Relaxed structures: InAl2GaAsBi3

Hydrostatic pressure was applied to InAl2GaAsBi3. The atoms and the lattice relaxed at each pressure.

InAl2GaAsBi3 (Pm), relaxed in SOGGA (VASP):
{"group": "Pm", "cell": {"a": 7.64, "b": 4.411, "c": 7.661, "beta": 109.28}, "sites": [["Al", "1a", 0.514, 0, 0.4863], ["Al", "1b", 0.9758, 0.5, 0.4893], ["As", "1b", 0.6276, 0.5, 0.3881], ["Bi", "1a", 0.1272, 0, 0.3785], ["Bi", "1a", 0.6336, 0, 0.8641], ["Bi", "1b", 0.1124, 0.5, 0.8682], ["Ga", "1a", 0.0029, 0, 0.005], ["In", "1b", 0.5066, 0.5, 0.0205]]}

InAl2GaAsBi3 (Pm), relaxed in r2SCAN+D3(BJ)-ATM+SOC (our DFT code):
{"group": "Pm", "cell": {"a": 7.667, "b": 4.417, "c": 7.708, "beta": 109.38}, "sites": [["Al", "1a", 0.5143, 0, 0.4856], ["Al", "1b", 0.9762, 0.5, 0.4893], ["As", "1b", 0.6291, 0.5, 0.3896], ["Bi", "1a", 0.127, 0, 0.3784], ["Bi", "1a", 0.6322, 0, 0.8627], ["Bi", "1b", 0.1122, 0.5, 0.8675], ["Ga", "1a", 0.002, 0, 0.0049], ["In", "1b", 0.507, 0.5, 0.0221]]}

InAl2GaAsBi3 (Pm), relaxed in HSE06 (our DFT code):
{"group": "Pm", "cell": {"a": 7.697, "b": 4.422, "c": 7.73, "beta": 109.45}, "sites": [["Al", "1a", 0.5134, 0, 0.4883], ["Al", "1b", 0.9774, 0.5, 0.4905], ["As", "1b", 0.6288, 0.5, 0.3884], ["Bi", "1a", 0.1259, 0, 0.3761], ["Bi", "1a", 0.6329, 0, 0.8646], ["Bi", "1b", 0.1134, 0.5, 0.8681], ["Ga", "1a", 0.0015, 0, 0.0032], ["In", "1b", 0.5067, 0.5, 0.0209]]}

InAl2GaAsBi3 (Pm), relaxed in LDA (CP2K):
{"group": "Pm", "cell": {"a": 7.592, "b": 4.376, "c": 7.609, "beta": 109.36}, "sites": [["Al", "1a", 0.5124, 0, 0.4879], ["Al", "1b", 0.9781, 0.5, 0.4902], ["As", "1b", 0.6287, 0.5, 0.3894], ["Bi", "1a", 0.1255, 0, 0.376], ["Bi", "1a", 0.6332, 0, 0.865], ["Bi", "1b", 0.1135, 0.5, 0.8685], ["Ga", "1a", 0.0017, 0, 0.0026], ["In", "1b", 0.5068, 0.5, 0.0205]]}

InAl2GaAsBi3 (Pm), at 1 GPa, relaxed in r2SCAN (our DFT code):
{"group": "Pm", "cell": {"a": 7.649, "b": 4.4, "c": 7.677, "beta": 109.38}, "sites": [["Al", "1a", 0.5137, 0, 0.4876], ["Al", "1b", 0.9764, 0.5, 0.4896], ["As", "1b", 0.6285, 0.5, 0.3892], ["Bi", "1a", 0.1264, 0, 0.3767], ["Bi", "1a", 0.6334, 0, 0.8643], ["Bi", "1b", 0.113, 0.5, 0.8679], ["Ga", "1a", 0.002, 0, 0.0035], ["In", "1b", 0.5067, 0.5, 0.0213]]}

InAl2GaAsBi3 (Pm), at 1 GPa, relaxed in PBEsol (our DFT code):
{"group": "Pm", "cell": {"a": 7.614, "b": 4.397, "c": 7.634, "beta": 109.28}, "sites": [["Al", "1a", 0.5141, 0, 0.4861], ["Al", "1b", 0.9754, 0.5, 0.4889], ["As", "1b", 0.6274, 0.5, 0.3883], ["Bi", "1a", 0.1274, 0, 0.3791], ["Bi", "1a", 0.6337, 0, 0.8639], ["Bi", "1b", 0.1123, 0.5, 0.8679], ["Ga", "1a", 0.0034, 0, 0.0054], ["In", "1b", 0.5065, 0.5, 0.0204]]}

InAl2GaAsBi3 (Pm), at 1 GPa, relaxed in SOGGA (VASP):
{"group": "Pm", "cell": {"a": 7.589, "b": 4.379, "c": 7.611, "beta": 109.25}, "sites": [["Al", "1a", 0.5137, 0, 0.4864], ["Al", "1b", 0.9752, 0.5, 0.4889], ["As", "1b", 0.6269, 0.5, 0.3883], ["Bi", "1a", 0.1273, 0, 0.3788], ["Bi", "1a", 0.6341, 0, 0.8639], ["Bi", "1b", 0.1125, 0.5, 0.8676], ["Ga", "1a", 0.0036, 0, 0.0053], ["In", "1b", 0.5067, 0.5, 0.0207]]}

InAl2GaAsBi3 (Pm), at 1 GPa, relaxed in HSE06 (our DFT code):
{"group": "Pm", "cell": {"a": 7.646, "b": 4.391, "c": 7.679, "beta": 109.45}, "sites": [["Al", "1a", 0.5133, 0, 0.4881], ["Al", "1b", 0.9772, 0.5, 0.4901], ["As", "1b", 0.6286, 0.5, 0.3888], ["Bi", "1a", 0.1264, 0, 0.3764], ["Bi", "1a", 0.6329, 0, 0.8643], ["Bi", "1b", 0.1133, 0.5, 0.8676], ["Ga", "1a", 0.0017, 0, 0.0034], ["In", "1b", 0.5066, 0.5, 0.0213]]}

InAl2GaAsBi3 (Pm), at 1 GPa, relaxed in LDA (CP2K):
{"group": "Pm", "cell": {"a": 7.543, "b": 4.348, "c": 7.56, "beta": 109.34}, "sites": [["Al", "1a", 0.5121, 0, 0.4875], ["Al", "1b", 0.9781, 0.5, 0.4899], ["As", "1b", 0.6286, 0.5, 0.39], ["Bi", "1a", 0.1258, 0, 0.3761], ["Bi", "1a", 0.633, 0, 0.8646], ["Bi", "1b", 0.1136, 0.5, 0.8681], ["Ga", "1a", 0.0018, 0, 0.0026], ["In", "1b", 0.507, 0.5, 0.0211]]}

InAl2GaAsBi3 (Pm), at 2 GPa, relaxed in r2SCAN (our DFT code):
{"group": "Pm", "cell": {"a": 7.602, "b": 4.37, "c": 7.63, "beta": 109.38}, "sites": [["Al", "1a", 0.5135, 0, 0.4872], ["Al", "1b", 0.9763, 0.5, 0.4894], ["As", "1b", 0.6284, 0.5, 0.3896], ["Bi", "1a", 0.1267, 0, 0.377], ["Bi", "1a", 0.6332, 0, 0.8638], ["Bi", "1b", 0.1131, 0.5, 0.8675], ["Ga", "1a", 0.0021, 0, 0.0037], ["In", "1b", 0.5068, 0.5, 0.0218]]}

InAl2GaAsBi3 (Pm), at 2 GPa, relaxed in PBEsol (our DFT code):
{"group": "Pm", "cell": {"a": 7.567, "b": 4.367, "c": 7.586, "beta": 109.27}, "sites": [["Al", "1a", 0.5141, 0, 0.4857], ["Al", "1b", 0.9749, 0.5, 0.4886], ["As", "1b", 0.6269, 0.5, 0.3882], ["Bi", "1a", 0.128, 0, 0.38], ["Bi", "1a", 0.6339, 0, 0.8635], ["Bi", "1b", 0.112, 0.5, 0.8675], ["Ga", "1a", 0.0038, 0, 0.0062], ["In", "1b", 0.5062, 0.5, 0.0202]]}

InAl2GaAsBi3 (Pm), at 2 GPa, relaxed in SOGGA (VASP):
{"group": "Pm", "cell": {"a": 7.544, "b": 4.35, "c": 7.564, "beta": 109.24}, "sites": [["Al", "1a", 0.5134, 0, 0.4862], ["Al", "1b", 0.9742, 0.5, 0.4884], ["As", "1b", 0.626, 0.5, 0.3883], ["Bi", "1a", 0.1276, 0, 0.3797], ["Bi", "1a", 0.6349, 0, 0.8637], ["Bi", "1b", 0.1126, 0.5, 0.8669], ["Ga", "1a", 0.0047, 0, 0.0061], ["In", "1b", 0.5067, 0.5, 0.0206]]}

InAl2GaAsBi3 (Pm), at 2 GPa, relaxed in HSE06 (our DFT code):
{"group": "Pm", "cell": {"a": 7.598, "b": 4.363, "c": 7.632, "beta": 109.44}, "sites": [["Al", "1a", 0.5132, 0, 0.4877], ["Al", "1b", 0.9772, 0.5, 0.4899], ["As", "1b", 0.6285, 0.5, 0.3893], ["Bi", "1a", 0.1267, 0, 0.3767], ["Bi", "1a", 0.6327, 0, 0.8639], ["Bi", "1b", 0.1133, 0.5, 0.8672], ["Ga", "1a", 0.0019, 0, 0.0036], ["In", "1b", 0.5067, 0.5, 0.0218]]}

InAl2GaAsBi3 (Pm), at 2 GPa, relaxed in LDA (CP2K):
{"group": "Pm", "cell": {"a": 7.498, "b": 4.321, "c": 7.516, "beta": 109.33}, "sites": [["Al", "1a", 0.5119, 0, 0.4872], ["Al", "1b", 0.978, 0.5, 0.4897], ["As", "1b", 0.6286, 0.5, 0.3907], ["Bi", "1a", 0.126, 0, 0.3762], ["Bi", "1a", 0.6328, 0, 0.8641], ["Bi", "1b", 0.1138, 0.5, 0.8678], ["Ga", "1a", 0.0018, 0, 0.0026], ["In", "1b", 0.5072, 0.5, 0.0217]]}

InAl2GaAsBi3 (Pm), at 3 GPa, relaxed in r2SCAN (our DFT code):
{"group": "Pm", "cell": {"a": 7.557, "b": 4.346, "c": 7.586, "beta": 109.35}, "sites": [["Al", "1a", 0.5134, 0, 0.487], ["Al", "1b", 0.976, 0.5, 0.489], ["As", "1b", 0.6281, 0.5, 0.3901], ["Bi", "1a", 0.127, 0, 0.3773], ["Bi", "1a", 0.6332, 0, 0.8636], ["Bi", "1b", 0.113, 0.5, 0.867], ["Ga", "1a", 0.0024, 0, 0.0039], ["In", "1b", 0.5069, 0.5, 0.0222]]}

InAl2GaAsBi3 (Pm), at 3 GPa, relaxed in PBEsol (our DFT code):
{"group": "Pm", "cell": {"a": 7.521, "b": 4.341, "c": 7.539, "beta": 109.25}, "sites": [["Al", "1a", 0.5144, 0, 0.4854], ["Al", "1b", 0.9744, 0.5, 0.4883], ["As", "1b", 0.6264, 0.5, 0.388], ["Bi", "1a", 0.1287, 0, 0.3812], ["Bi", "1a", 0.6343, 0, 0.8631], ["Bi", "1b", 0.1115, 0.5, 0.8671], ["Ga", "1a", 0.0044, 0, 0.0072], ["In", "1b", 0.5058, 0.5, 0.0197]]}

InAl2GaAsBi3 (Pm), at 3 GPa, relaxed in SOGGA (VASP):
{"group": "Pm", "cell": {"a": 7.501, "b": 4.324, "c": 7.519, "beta": 109.21}, "sites": [["Al", "1a", 0.5133, 0, 0.4866], ["Al", "1b", 0.9725, 0.5, 0.4875], ["As", "1b", 0.6244, 0.5, 0.3878], ["Bi", "1a", 0.1279, 0, 0.3812], ["Bi", "1a", 0.6365, 0, 0.8639], ["Bi", "1b", 0.1123, 0.5, 0.8659], ["Ga", "1a", 0.0066, 0, 0.0075], ["In", "1b", 0.5064, 0.5, 0.0198]]}

InAl2GaAsBi3 (Pm), at 3 GPa, relaxed in r2SCAN+D3(BJ)-ATM+SOC (our DFT code):
{"group": "Pm", "cell": {"a": 7.519, "b": 4.33, "c": 7.567, "beta": 109.31}, "sites": [["Al", "1a", 0.5137, 0, 0.4851], ["Al", "1b", 0.9761, 0.5, 0.4891], ["As", "1b", 0.6284, 0.5, 0.3905], ["Bi", "1a", 0.1278, 0, 0.3789], ["Bi", "1a", 0.632, 0, 0.8615], ["Bi", "1b", 0.1122, 0.5, 0.8664], ["Ga", "1a", 0.0025, 0, 0.0055], ["In", "1b", 0.5072, 0.5, 0.023]]}

InAl2GaAsBi3 (Pm), at 3 GPa, relaxed in HSE06 (our DFT code):
{"group": "Pm", "cell": {"a": 7.554, "b": 4.338, "c": 7.588, "beta": 109.43}, "sites": [["Al", "1a", 0.5131, 0, 0.4874], ["Al", "1b", 0.977, 0.5, 0.4896], ["As", "1b", 0.6283, 0.5, 0.3897], ["Bi", "1a", 0.127, 0, 0.377], ["Bi", "1a", 0.6325, 0, 0.8635], ["Bi", "1b", 0.1133, 0.5, 0.8668], ["Ga", "1a", 0.002, 0, 0.0038], ["In", "1b", 0.5068, 0.5, 0.0222]]}

InAl2GaAsBi3 (Pm), at 3 GPa, relaxed in LDA (CP2K):
{"group": "Pm", "cell": {"a": 7.455, "b": 4.297, "c": 7.475, "beta": 109.32}, "sites": [["Al", "1a", 0.5116, 0, 0.4869], ["Al", "1b", 0.978, 0.5, 0.4895], ["As", "1b", 0.6285, 0.5, 0.3914], ["Bi", "1a", 0.1261, 0, 0.3763], ["Bi", "1a", 0.6325, 0, 0.8637], ["Bi", "1b", 0.114, 0.5, 0.8674], ["Ga", "1a", 0.0019, 0, 0.0025], ["In", "1b", 0.5075, 0.5, 0.0224]]}
